Crystal record: Zn2HfZrO6 (P4/mmm)

This crystal was derived from Ca2HfZrO6 (P4/mmm; itself made from SrHfO3 by substitution) by replacing Ca by Zn.

Structure relaxed by PBE in a DFT program. Relaxed separately: the machine-learned potential MACE-MPA-0 and r2SCAN.

Computing times, on virtual CPUs of a shared Intel Xeon (Granite Rapids) server
Method | k-points | One run
PBE | 8×8×4 | 20 s on 1 CPU
r2SCAN | 8×8×4 | 37 s on 1 CPU
MACE-MPA-0 | n/a | under 1 s on 1 CPU
One run is the wall time to compute the 10-atom cell from scratch, at fixed geometry with those k-points, plus any analysis of its bands, orbitals and charges, which differs between methods.

A machine-learned potential finds that this structure, once disturbed, distorts and gains at least 579 meV per atom. The density of states is a broadened average over interpolated bands, and can be 20% or more from the value at the Fermi level itself. The orbitals' densities at the program's own Fermi level add up to more than the PBE density of states. Two such values in three are over 10% too low, and some by half.

The crystal is tetragonal (P4/mmm). Its primitive cell in JSON:
{"lattice_angstrom": [[4.0981, 0.0, 0.0], [0.0, 4.0981, 0.0], [0.0, 0.0, 8.2444]], "species": ["O", "O", "O", "O", "O", "O", "Zn", "Zn", "Zr", "Hf"], "fractional": [[0.5, 0.0, 0.0], [0.0, 0.5, 0.0], [0.0, 0.0, 0.2529], [0.5, 0.0, 0.5], [0.0, 0.5, 0.5], [0.0, 0.0, 0.7471], [0.5, 0.5, 0.2748], [0.5, 0.5, 0.7252], [0.0, 0.0, 0.0], [0.0, 0.0, 0.5]]}

Formation energy (eV/atom): PBE gives −1.909, MACE-MPA-0 gives −2.098, r2SCAN gives −2.103
Volume per atom (Å³): PBE gives 13.85, MACE-MPA-0 gives 13.86, r2SCAN gives 13.44
Density of states at E_F (states/eV per atom): PBE gives 0.23, r2SCAN gives 0.12
Highest phonon at Γ (cm⁻¹): PBE gives 780, MACE-MPA-0 gives 776

It has no band gap in PBE, and the states at the Fermi level are mainly O p.

At 0 K, PBE finds it unstable, with imaginary vibration at the zone centre (down to 296i cm⁻¹).